Relaxed structures: In2TeSe

In a sheet of In2TeSe, every In atom was replaced by Al or Ga. Each began in the structure of In2TeSe, and the atoms and the in-plane lattice relaxed within its symmetry.

A sheet of In2TeSe, relaxed in r2SCAN+D3(BJ) (GPAW):
4
Lattice="4.1597 0 0 -2.0798 3.6024 0 0 0 18.4848" pbc="T T F"
Se 2.08 1.201 6.532
In 0 2.402 7.723
In 0 2.402 10.501
Te 2.08 1.201 11.957

A sheet of Al2TeSe, relaxed in r2SCAN+D3(BJ) (GPAW):
4
Lattice="3.915 0 0 -1.9575 3.3905 0 0 0 18.0617" pbc="T T F"
Se 1.957 1.13 6.553
Al 0 2.26 7.619
Al 0 2.26 10.183
Te 1.957 1.13 11.525
